Relaxed structures: Ba2InGa3

In Ba2InGa3, every Ga atom was replaced by Al, Si or Sn. Each began in the structure of Ba2InGa3, and the atoms and the lattice relaxed within its symmetry.

Ba2InGa3 (Cm), relaxed in HSEsol:
{"group": "Cm", "cell": {"a": 11.314, "b": 4.933, "c": 7.831, "beta": 133.46}, "sites": [["Ba", "2a", 0.0009, 0.5, 0.3903], ["Ba", "2a", 0.5, 0.5, 0.0035], ["Ga", "2a", 0.166, 0.5, 0.9448], ["Ga", "2a", 0.1791, 0, 0.7829], ["Ga", "2a", 0.3255, 0, 0.6204], ["In", "2a", 0.3234, 0.5, 0.4281]]}

Ba2InGa3 (Cm), relaxed in HSE06:
{"group": "Cm", "cell": {"a": 11.49, "b": 5.007, "c": 8.002, "beta": 133.78}, "sites": [["Ba", "2a", 0.0012, 0.5, 0.3939], ["Ba", "2a", 0.4999, 0.5, 0.0001], ["Ga", "2a", 0.1667, 0.5, 0.9453], ["Ga", "2a", 0.18, 0, 0.7839], ["Ga", "2a", 0.3246, 0, 0.6193], ["In", "2a", 0.3225, 0.5, 0.4276]]}

Ba2InAl3 (Cm), relaxed in HSEsol:
{"group": "Cm", "cell": {"a": 11.475, "b": 4.978, "c": 7.907, "beta": 133.14}, "sites": [["Al", "2a", 0.1676, 0.5, 0.948], ["Al", "2a", 0.1774, 0, 0.7824], ["Al", "2a", 0.3273, 0, 0.621], ["Ba", "2a", 0.0003, 0, 0.006], ["Ba", "2a", 0.4997, 0, 0.3857], ["In", "2a", 0.3226, 0.5, 0.427]]}

Ba2InAl3 (Cm), relaxed in HSE06:
{"group": "Cm", "cell": {"a": 11.601, "b": 5.03, "c": 8.043, "beta": 133.39}, "sites": [["Al", "2a", 0.1673, 0.5, 0.9469], ["Al", "2a", 0.1785, 0, 0.7833], ["Al", "2a", 0.3268, 0, 0.621], ["Ba", "2a", 0.0004, 0, 0.0032], ["Ba", "2a", 0.4999, 0, 0.389], ["In", "2a", 0.3219, 0.5, 0.4266]]}

Ba2InSi3 (Cm), relaxed in HSEsol:
{"group": "Cm", "cell": {"a": 12.289, "b": 4.443, "c": 7.426, "beta": 126.68}, "sites": [["Ba", "2a", 0.3907, 0.5, 0.3868], ["Ba", "2a", 0.4983, 0.5, 0.0052], ["In", "2a", 0.128, 0.5, 0.782], ["Si", "2a", 0.1456, 0.5, 0.4386], ["Si", "2a", 0.239, 0, 0.6077], ["Si", "2a", 0.2735, 0, 0.9599]]}

Ba2InSi3 (Cm), relaxed in HSE06:
{"group": "Cm", "cell": {"a": 12.543, "b": 4.471, "c": 7.537, "beta": 126.75}, "sites": [["Ba", "2a", 0.3906, 0.5, 0.3857], ["Ba", "2a", 0.4968, 0.5, 0.0031], ["In", "2a", 0.1287, 0.5, 0.7805], ["Si", "2a", 0.1489, 0.5, 0.4409], ["Si", "2a", 0.2361, 0, 0.6097], ["Si", "2a", 0.2741, 0, 0.9606]]}

Ba2InSn3 (Cm), relaxed in HSEsol:
{"group": "Cm", "cell": {"a": 12.885, "b": 4.763, "c": 8.021, "beta": 127.69}, "sites": [["Ba", "2a", 0.0072, 0, 0.0069], ["Ba", "2a", 0.3875, 0.5, 0.3915], ["In", "2a", 0.1127, 0.5, 0.7886], ["Sn", "2a", 0.108, 0.5, 0.4075], ["Sn", "2a", 0.2794, 0, 0.9781], ["Sn", "2a", 0.2805, 0, 0.6076]]}

Ba2InSn3 (Cm), relaxed in HSE06 (doubtful: it relaxed to a cell whose proportions differ from the given one's by over 8%):
{"group": "Cm", "cell": {"a": 13.213, "b": 4.765, "c": 8.178, "beta": 127.21}, "sites": [["Ba", "2a", 0.0045, 0, 0.0005], ["Ba", "2a", 0.391, 0.5, 0.3968], ["In", "2a", 0.1171, 0.5, 0.7833], ["Sn", "2a", 0.1089, 0.5, 0.3981], ["Sn", "2a", 0.2741, 0, 0.6141], ["Sn", "2a", 0.2797, 0, 0.9875]]}

Ba2InSi3 (Cm), held on the lattice of Ba2InGa3, relaxed in PBEsol:
{"group": "Cm", "cell": {"a": 11.299, "b": 4.937, "c": 7.837, "beta": 133.56}, "sites": [["Ba", "2a", 0.0029, 0, 0.9776], ["Ba", "2a", 0.4964, 0, 0.4095], ["In", "2a", 0.3087, 0.5, 0.4203], ["Si", "2a", 0.2067, 0, 0.8166], ["Si", "2a", 0.2209, 0.5, 0.9798], ["Si", "2a", 0.2593, 0, 0.5664]]}

Ba2InSi3 (Cm), held on the lattice of Ba2InGa3, relaxed in HSEsol:
{"group": "Cm", "cell": {"a": 11.313, "b": 4.933, "c": 7.832, "beta": 133.46}, "sites": [["Ba", "2a", 0.0025, 0, 0.975], ["Ba", "2a", 0.4962, 0, 0.4118], ["In", "2a", 0.3088, 0.5, 0.4206], ["Si", "2a", 0.2065, 0, 0.8152], ["Si", "2a", 0.2258, 0.5, 0.9866], ["Si", "2a", 0.255, 0, 0.5609]]}

Ba2InSi3 (Cm), held on the lattice of Ba2InGa3, relaxed in HSE06:
{"group": "Cm", "cell": {"a": 11.491, "b": 5.007, "c": 8.006, "beta": 133.81}, "sites": [["Ba", "2a", 0.0034, 0, 0.9767], ["Ba", "2a", 0.4969, 0, 0.4107], ["In", "2a", 0.315, 0.5, 0.428], ["Si", "2a", 0.2092, 0, 0.8172], ["Si", "2a", 0.2218, 0.5, 0.9797], ["Si", "2a", 0.2487, 0, 0.5579]]}
